MnPTe3 (R-3)

The starting structure is that of MnPSe3 (R-3), with Se replaced by Te.

Method
We optimised the atoms and lattice with plane-wave rev-vdW-DF2 in VASP, keeping the symmetry. We then ran r2SCAN+rVV10 (VASP) on the result.

Computing times, on virtual CPUs of a shared server
Method | k-points | One run
rev-vdW-DF2 (VASP) | 6×6×6 | 2.3 min on 16 CPUs
r2SCAN+rVV10 (VASP) | 6×6×6 | 8.7 min on 8 CPUs
One run is the wall time to compute the 10-atom cell from scratch, at fixed geometry with those k-points, plus any analysis of its bands, orbitals and charges, which differs between methods.

A machine-learned potential finds that this structure, once disturbed, distorts and gains at least 40 meV per atom. The density of states is a broadened average over interpolated bands, and can be 20% or more from the value at the Fermi level itself. The formation energy's elemental references include antiferromagnetic fcc Mn and orthorhombic P. Bulk MnPTe3 was computed with parallel spins. At its relaxed geometry under rev-vdW-DF2, one antiparallel start ends within 15 meV per magnetic atom, so the true order is left open.

Structure
The crystal is trigonal (R-3). Its primitive cell in POSCAR format:
MnPTe3
1.0
3.4439 1.9883 5.9813
-3.4439 1.9883 5.9813
0 -3.9767 5.9813
P Mn Te
2 2 6
Direct
0.561 0.561 0.561
0.439 0.439 0.439
0.8373 0.8373 0.8373
0.1627 0.1627 0.1627
0.4197 0.795 0.0327
0.0327 0.4197 0.795
0.795 0.0327 0.4197
0.5803 0.205 0.9673
0.9673 0.5803 0.205
0.205 0.9673 0.5803

Properties
Property | Method and value
Formation energy (eV/atom) | rev-vdW-DF2 gives 0.010
Spin moment per atom (μB) | rev-vdW-DF2 gives 0.33, r2SCAN+rVV10 gives 0.60
Volume per atom (Å³) | rev-vdW-DF2 gives 24.57
Density of states at E_F (states/eV per atom) | rev-vdW-DF2 gives 0.83, r2SCAN+rVV10 gives 0.75

It has no band gap in rev-vdW-DF2, and the states at the Fermi level are mainly Mn d and Te p.